Relaxed structures: MgTiO3

In MgTiO3, every Ti atom was replaced by Zr, Sn or Hf. Each began in the structure of MgTiO3, and the atoms and the lattice relaxed within its symmetry.

MgZrO3 (I4/mcm), unstable to distortion according to a learned potential, relaxed in PBE (VASP):
{"group": "I4/mcm", "cell": {"a": 5.626, "c": 8.024}, "sites": [["Mg", "4b", 0, 0.5, 0.25], ["O", "4a", 0, 0, 0.25], ["O", "8h", 0.1596, 0.3404, 0], ["Zr", "4c", 0, 0, 0]]}

MgSnO3 (I4/mcm), unstable to distortion according to a learned potential, relaxed in PBE (VASP):
{"group": "I4/mcm", "cell": {"a": 5.564, "c": 7.892}, "sites": [["Mg", "4b", 0, 0.5, 0.25], ["O", "4a", 0, 0, 0.25], ["O", "8h", 0.1599, 0.3401, 0], ["Sn", "4c", 0, 0, 0]]}

MgHfO3 (I4/mcm), unstable to distortion according to a learned potential, relaxed in PBE (VASP):
{"group": "I4/mcm", "cell": {"a": 5.574, "c": 7.978}, "sites": [["Hf", "4c", 0, 0, 0], ["Mg", "4b", 0, 0.5, 0.25], ["O", "4a", 0, 0, 0.25], ["O", "8h", 0.1615, 0.3385, 0]]}

MgHfO3 (I4/mcm), held on the lattice of MgTiO3, relaxed in PBE (VASP):
{"group": "I4/mcm", "cell": {"a": 5.313, "c": 7.534}, "sites": [["Hf", "4c", 0, 0, 0], ["Mg", "4b", 0, 0.5, 0.25], ["O", "4a", 0, 0, 0.25], ["O", "8h", 0.1541, 0.3459, 0]]}
